Cubic LiCaH3 from first principles

This crystal was derived from LiBaH3 (Pm-3m) by replacing Ba by Ca.

The geometry is from PBEsol (ABINIT, 37 Ha cutoff) under symmetry constraints. Single-point runs followed with the hybrid HSE06@PBE (GPAW). Values from the machine-learned potential PET-OMat-S+D3(BJ) and SCAN (GPAW) follow a separate relaxation.

Computing times, on virtual CPUs of a shared Intel Xeon server
Method | k-points | One run
PBEsol (ABINIT) | 6×6×6 | not given
SCAN (GPAW) | 6×6×6 | 14 s on 2 CPUs
HSE06@PBE (GPAW) | 4×4×4 | 19 s on 1 CPU
PET-OMat-S+D3(BJ) | n/a | under 1 s on 1 CPU
One run is the wall time to compute the 5-atom cell from scratch, at fixed geometry with those k-points, plus any analysis of its bands, orbitals and charges, which differs between methods.

A machine-learned potential finds that this structure, once disturbed, distorts and gains at least 6 meV per atom.

Cubic, Pm-3m (No. 221), with a = 3.577 Å
H 3c (0, 1/2, 1/2)
Li 1b (1/2, 1/2, 1/2)
Ca 1a (0, 0, 0)

Li has 6 H at 1.79 Å.

Band gap (eV): PBEsol gives 1.06, HSE06@PBE gives 2.36, SCAN gives 1.78
Formation energy (eV/atom): PBEsol gives −0.537, PET-OMat-S+D3(BJ) gives −0.590, SCAN gives −0.563
Volume per atom (Å³): PBEsol gives 9.15, PET-OMat-S+D3(BJ) gives 8.92, SCAN gives 9.38
Mean static permittivity: PBEsol gives 22.7
Bulk modulus (GPa): PBEsol gives 51, PET-OMat-S+D3(BJ) gives 52, SCAN gives 51
Harmonic-mean electron mass (m_e): PBEsol gives 0.460
Harmonic-mean hole mass (m_e): PBEsol gives 0.25
Mean electronic permittivity: PBEsol gives 5.47
Shear modulus (GPa): PBEsol gives 57, PET-OMat-S+D3(BJ) gives 61, SCAN gives 56

In PBEsol the gap is indirect; the valence edge is mainly H s; the conduction edge is mainly Ca d and Ca s.

At 0 K, PBEsol finds no imaginary vibration at the zone centre, though PET-OMat-S+D3(BJ) finds it unstable, with imaginary vibration in a supercell of 40 atoms (down to 216i cm⁻¹).